Relaxed structures: MoIrCo3Ni3

One point defect at a time was put into MoIrCo3Ni3: Ir-on-Ni antisite (next to 4 Co, 4 Ir and 4 Ni); Mo vacancy. The perfect cell has 32 atoms. Its lattice was held, and the atoms relaxed.

MoIrCo3Ni3 (P-4m2), spin-polarized, relaxed in r2SCAN:
{"group": "P-4m2", "cell": {"a": 3.634, "c": 7.11}, "sites": [["Co", "1b", 0.5, 0.5, 0], ["Co", "2g", 0, 0.5, 0.2528], ["Ir", "1d", 0, 0, 0.5], ["Mo", "1a", 0, 0, 0], ["Ni", "1c", 0.5, 0.5, 0.5], ["Ni", "2g", 0, 0.5, 0.7497]]}

MoIrCo3Ni3 (P-4m2), spin-polarized, relaxed in r2SCAN+rVV10:
{"group": "P-4m2", "cell": {"a": 3.62, "c": 7.093}, "sites": [["Co", "1b", 0.5, 0.5, 0], ["Co", "2g", 0, 0.5, 0.2527], ["Ir", "1d", 0, 0, 0.5], ["Mo", "1a", 0, 0, 0], ["Ni", "1c", 0.5, 0.5, 0.5], ["Ni", "2g", 0, 0.5, 0.7497]]}

A neutral Ir-on-Ni antisite (next to 4 Co, 4 Ir and 4 Ni) in MoIrCo3Ni3 (P-4m2), 32-atom cell, spin-polarized, relaxed in r2SCAN:
{"group": "I-4m2", "cell": {"a": 7.269, "c": 14.22}, "sites": [["Co", "2a", 0, 0, 0], ["Co", "2b", 0, 0, 0.5], ["Co", "4f", 0, 0.5, 0.5006], ["Co", "8i", 0, 0.2479, 0.3749], ["Co", "8i", 0, 0.2499, 0.8742], ["Ir", "2c", 0, 0.5, 0.25], ["Ir", "8h", 0.2457, 0.2543, 0.75], ["Mo", "8g", 0.2497, 0.2497, 0], ["Ni", "2d", 0, 0.5, 0.75], ["Ni", "4e", 0, 0, 0.2504], ["Ni", "8i", 0, 0.2492, 0.1241], ["Ni", "8i", 0, 0.2498, 0.6244]]}

A neutral Ir-on-Ni antisite (next to 4 Co, 4 Ir and 4 Ni) in MoIrCo3Ni3 (P-4m2), 32-atom cell, spin-polarized, relaxed in PBEsol:
{"group": "I-4m2", "cell": {"a": 7.125, "c": 14.28}, "sites": [["Co", "2a", 0, 0, 0], ["Co", "2b", 0, 0, 0.5], ["Co", "4f", 0, 0.5, 0.5008], ["Co", "8i", 0, 0.2504, 0.8766], ["Co", "8i", 0, 0.2504, 0.3776], ["Ir", "2c", 0, 0.5, 0.25], ["Ir", "8h", 0.2458, 0.2542, 0.75], ["Mo", "8g", 0.2493, 0.2493, 0.5], ["Ni", "2d", 0, 0.5, 0.75], ["Ni", "4e", 0, 0, 0.2504], ["Ni", "8i", 0, 0.2486, 0.1225], ["Ni", "8i", 0, 0.2494, 0.6229]]}

A neutral Ir-on-Ni antisite (next to 4 Co, 4 Ir and 4 Ni) in MoIrCo3Ni3 (P-4m2), 32-atom cell, spin-polarized, relaxed in r2SCAN+rVV10:
{"group": "I-4m2", "cell": {"a": 7.239, "c": 14.186}, "sites": [["Co", "2a", 0, 0, 0], ["Co", "2b", 0, 0, 0.5], ["Co", "4f", 0, 0.5, 0.5004], ["Co", "8i", 0, 0.2477, 0.375], ["Co", "8i", 0, 0.2501, 0.8744], ["Ir", "2c", 0, 0.5, 0.25], ["Ir", "8h", 0.2455, 0.2545, 0.75], ["Mo", "8g", 0.2496, 0.2496, 0], ["Ni", "2d", 0, 0.5, 0.75], ["Ni", "4e", 0, 0, 0.2504], ["Ni", "8i", 0, 0.2489, 0.1241], ["Ni", "8i", 0, 0.2498, 0.6243]]}

A neutral Mo vacancy in MoIrCo3Ni3 (P-4m2), 32-atom cell, spin-polarized, relaxed in r2SCAN:
{"group": "I-4m2", "cell": {"a": 7.269, "c": 14.22}, "sites": [["Co", "8g", 0.2495, 0.2495, 0.5], ["Co", "8i", 0, 0.2434, 0.622], ["Co", "8i", 0, 0.2502, 0.126], ["Ir", "2c", 0, 0.5, 0.25], ["Ir", "2d", 0, 0.5, 0.75], ["Ir", "4e", 0, 0, 0.2523], ["Mo", "2a", 0, 0, 0], ["Mo", "4f", 0, 0.5, 0.0006], ["Ni", "8h", 0.2499, 0.2501, 0.75], ["Ni", "8i", 0, 0.2487, 0.3765], ["Ni", "8i", 0, 0.2505, 0.8747]]}

A neutral Mo vacancy in MoIrCo3Ni3 (P-4m2), 32-atom cell, spin-polarized, relaxed in PBEsol:
{"group": "I-4m2", "cell": {"a": 7.125, "c": 14.28}, "sites": [["Co", "8g", 0.2486, 0.2486, 0], ["Co", "8i", 0, 0.2467, 0.1221], ["Co", "8i", 0, 0.2521, 0.6246], ["Ir", "2c", 0, 0.5, 0.25], ["Ir", "2d", 0, 0.5, 0.75], ["Ir", "4e", 0, 0, 0.2484], ["Mo", "2b", 0, 0, 0.5], ["Mo", "4f", 0, 0.5, 0.5013], ["Ni", "8h", 0.2496, 0.2504, 0.75], ["Ni", "8i", 0, 0.2446, 0.8788], ["Ni", "8i", 0, 0.249, 0.3763]]}

A neutral Mo vacancy in MoIrCo3Ni3 (P-4m2), 32-atom cell, spin-polarized, relaxed in r2SCAN+rVV10:
{"group": "I-4m2", "cell": {"a": 7.239, "c": 14.186}, "sites": [["Co", "8g", 0.2491, 0.2491, 0], ["Co", "8i", 0, 0.2432, 0.1218], ["Co", "8i", 0, 0.2502, 0.626], ["Ir", "2c", 0, 0.5, 0.25], ["Ir", "2d", 0, 0.5, 0.75], ["Ir", "4e", 0, 0, 0.2479], ["Mo", "2b", 0, 0, 0.5], ["Mo", "4f", 0, 0.5, 0.5006], ["Ni", "8h", 0.2499, 0.2501, 0.25], ["Ni", "8i", 0, 0.2482, 0.8766], ["Ni", "8i", 0, 0.2504, 0.3747]]}
